Relaxed structures: InGa3Se4

In a sheet of InGa3Se4, one In atom in 4 was replaced by Zn, Ge or Hg. All runs used one cell of 32 atoms, in which the atoms and the in-plane lattice relaxed.

A sheet of InGa3Se4, relaxed in PBE:
32
Lattice="7.7512 6.7301 0 -7.7512 6.7301 0 0 0 18.069" pbc="T T F"
Se -0.969 2.702 6.49
Se 2.907 2.702 6.49
Se -0.969 9.432 6.49
Se 2.907 9.432 6.49
Se -6.782 6.259 6.644
Se -2.907 6.259 6.644
Se 0.969 6.259 6.644
Se 4.845 6.259 6.644
In -2.907 3.886 7.845
In 0.969 3.886 7.845
Ga -4.845 7.332 7.797
Ga -0.969 7.332 7.797
Ga 2.907 7.332 7.797
Ga 6.782 7.332 7.797
In -2.907 10.616 7.845
In 0.969 10.616 7.845
Ga -4.845 7.318 10.296
Ga -0.969 7.318 10.296
Ga 2.907 7.318 10.296
Ga 6.782 7.318 10.296
Ga -2.907 3.91 10.465
Ga 0.969 3.91 10.465
Ga -2.907 10.64 10.465
Ga 0.969 10.64 10.465
Se -6.782 6.208 11.472
Se -2.907 6.208 11.472
Se 0.969 6.208 11.472
Se 4.845 6.208 11.472
Se -0.969 2.772 11.581
Se 2.907 2.772 11.581
Se -0.969 9.502 11.581
Se 2.907 9.502 11.581

Zn substituting for In in a sheet of InGa3Se4, 1 in 4, spin-polarized, relaxed in r2SCAN:
32
Lattice="7.6623 6.6533 0 -7.6623 6.6533 0 0 0 18.069" pbc="T T F"
Se -0.953 9.314 6.508
Se 2.869 9.314 6.508
Se -0.897 2.712 6.692
Se 2.813 2.712 6.692
Se -6.705 6.166 6.675
Se -2.884 6.196 6.658
Se 4.799 6.196 6.658
Se 0.958 6.114 6.858
Zn 0.958 3.853 7.726
Ga -4.8 7.226 7.821
Ga 6.716 7.226 7.821
Ga -0.986 7.253 7.817
Ga 2.902 7.253 7.817
In -2.902 3.863 7.861
In -2.845 10.516 7.861
In 0.958 10.475 7.867
Ga 0.958 3.882 10.292
Ga -4.789 7.183 10.277
Ga 6.704 7.183 10.277
Ga -1.001 7.264 10.28
Ga 2.917 7.264 10.28
Ga -2.921 3.89 10.445
Ga -2.826 10.543 10.445
Ga 0.958 10.504 10.467
Se 0.958 6.126 11.327
Se -0.938 2.758 11.42
Se 2.853 2.758 11.42
Se -6.705 6.119 11.463
Se -2.877 6.139 11.48
Se 4.793 6.139 11.48
Se -0.957 9.393 11.587
Se 2.872 9.393 11.587

Zn substituting for In in a sheet of InGa3Se4, 1 in 4, spin-polarized, relaxed in PBE:
32
Lattice="7.76 6.7349 0 -7.76 6.7349 0 0 0 18.069" pbc="T T F"
Se -0.963 9.428 6.482
Se 2.903 9.428 6.482
Se -6.79 6.246 6.649
Se -2.92 6.274 6.635
Se 4.86 6.274 6.635
Se -0.912 2.744 6.662
Se 2.852 2.744 6.662
Se 0.97 6.192 6.825
Zn 0.97 3.899 7.713
In -2.938 3.909 7.843
Ga -4.861 7.317 7.812
Ga -0.994 7.34 7.806
Ga 2.934 7.34 7.806
Ga 6.801 7.317 7.812
In -2.882 10.644 7.843
In 0.97 10.608 7.851
Ga 0.97 3.928 10.254
Ga -4.847 7.277 10.299
Ga -1.003 7.348 10.301
Ga 2.943 7.348 10.301
Ga 6.787 7.277 10.299
Ga -2.953 3.931 10.463
Ga 0.97 10.637 10.48
Ga -2.867 10.666 10.463
Se -0.952 2.793 11.447
Se 2.892 2.793 11.447
Se 0.97 6.199 11.358
Se -6.79 6.196 11.494
Se -2.911 6.212 11.507
Se 4.851 6.212 11.507
Se -0.965 9.509 11.615
Se 2.905 9.509 11.615

Ge substituting for In in a sheet of InGa3Se4, 1 in 4, relaxed in r2SCAN:
32
Lattice="7.6556 6.6677 0 -7.6556 6.6677 0 0 0 18.069" pbc="T T F"
Se -0.973 9.333 6.495
Se 2.886 9.333 6.495
Se -0.877 2.721 6.615
Se 2.791 2.721 6.615
Se -2.902 6.239 6.649
Se 4.816 6.239 6.649
Se -6.699 6.2 6.666
Se 0.957 6.179 6.72
Ge 0.957 3.888 7.799
Ga -4.813 7.249 7.842
Ga 6.727 7.249 7.842
Ga -0.993 7.278 7.811
Ga 2.907 7.278 7.811
In 0.957 10.502 7.847
In -2.896 3.893 7.866
In -2.846 10.561 7.866
Ga -4.783 7.223 10.302
Ga 6.697 7.223 10.302
Ga -0.978 7.258 10.276
Ga 2.892 7.258 10.276
Ga 0.957 3.833 10.39
Ga -2.892 3.874 10.463
Ga -2.85 10.541 10.463
Ga 0.957 10.52 10.453
Se -6.699 6.13 11.448
Se 0.957 6.142 11.356
Se -0.978 2.722 11.515
Se 2.892 2.722 11.515
Se -2.867 6.147 11.455
Se 4.781 6.147 11.455
Se -0.954 9.395 11.555
Se 2.868 9.395 11.555

Ge substituting for In in a sheet of InGa3Se4, 1 in 4, relaxed in PBE:
32
Lattice="7.7523 6.7572 0 -7.7523 6.7572 0 0 0 18.069" pbc="T T F"
Se -0.981 9.441 6.462
Se 2.919 9.441 6.462
Se -0.875 2.762 6.599
Se 2.813 2.762 6.599
Se -6.783 6.281 6.627
Se -2.941 6.326 6.609
Se 4.879 6.326 6.609
Se 0.969 6.22 6.721
In -2.941 3.948 7.839
Ge 0.969 3.929 7.811
Ga -4.875 7.336 7.825
Ga 6.813 7.336 7.825
Ga -1.014 7.365 7.804
Ga 2.952 7.365 7.804
In 0.969 10.642 7.823
In -2.873 10.706 7.839
Ga -4.846 7.314 10.313
Ga 6.785 7.314 10.313
Ga -0.998 7.362 10.296
Ga 2.936 7.362 10.296
Ga 0.969 3.915 10.428
Ga -2.934 3.937 10.47
Ga -2.88 10.694 10.47
Ga 0.969 10.665 10.465
Se 0.969 6.248 11.393
Se -0.985 2.761 11.522
Se 2.923 2.761 11.522
Se -6.783 6.214 11.478
Se -2.908 6.236 11.488
Se 4.846 6.236 11.488
Se -0.968 9.524 11.583
Se 2.906 9.524 11.583

Hg substituting for In in a sheet of InGa3Se4, 1 in 4, spin-polarized, relaxed in r2SCAN:
32
Lattice="7.686 6.6887 0 -7.686 6.6887 0 0 0 18.069" pbc="T T F"
Se -0.959 9.39 6.511
Se 2.88 9.39 6.511
Se -0.965 2.654 6.574
Se 2.887 2.654 6.574
Se -6.725 6.198 6.683
Se -2.86 6.206 6.678
Se 4.782 6.206 6.678
Se 0.961 6.242 6.779
In -2.87 3.854 7.841
Ga -4.794 7.265 7.789
Ga -0.967 7.317 7.799
Ga 2.889 7.317 7.799
Ga 6.715 7.265 7.789
In -2.894 10.543 7.841
In 0.961 10.539 7.857
Hg 0.961 3.857 7.966
Ga -4.807 7.234 10.254
Ga 6.728 7.234 10.254
Ga -0.996 7.308 10.269
Ga 2.917 7.308 10.269
Ga -2.913 3.903 10.43
Ga -2.852 10.592 10.43
Ga 0.961 3.913 10.522
Ga 0.961 10.565 10.452
Se -6.725 6.159 11.434
Se -2.885 6.17 11.442
Se 0.961 6.203 11.391
Se 4.806 6.17 11.442
Se -0.971 2.749 11.488
Se 2.893 2.749 11.488
Se -0.963 9.453 11.566
Se 2.884 9.453 11.566

Hg substituting for In in a sheet of InGa3Se4, 1 in 4, spin-polarized, relaxed in PBE:
32
Lattice="7.7878 6.7733 0 -7.7878 6.7733 0 0 0 18.069" pbc="T T F"
Se -0.989 2.682 6.544
Se 2.936 2.682 6.544
Se -0.968 9.51 6.486
Se 2.915 9.51 6.486
Se -6.814 6.281 6.658
Se -2.898 6.286 6.655
Se 4.845 6.286 6.655
Se 0.973 6.33 6.753
In -2.91 3.902 7.823
Ga -4.856 7.358 7.781
Ga -0.978 7.409 7.788
Ga 2.925 7.409 7.788
Ga 6.803 7.358 7.781
In -2.931 10.676 7.823
In 0.973 10.678 7.842
Hg 0.973 3.899 7.924
Ga -4.869 7.329 10.276
Ga 6.816 7.329 10.276
Ga -1.005 7.398 10.29
Ga 2.952 7.398 10.29
Ga -2.949 3.949 10.446
Ga -2.892 10.723 10.446
Ga 0.973 3.957 10.499
Ga 0.973 10.702 10.466
Se 0.973 6.28 11.415
Se -0.986 2.785 11.516
Se 2.933 2.785 11.516
Se -6.814 6.237 11.466
Se -2.922 6.247 11.472
Se 4.869 6.247 11.472
Se -0.973 9.573 11.595
Se 2.92 9.573 11.595
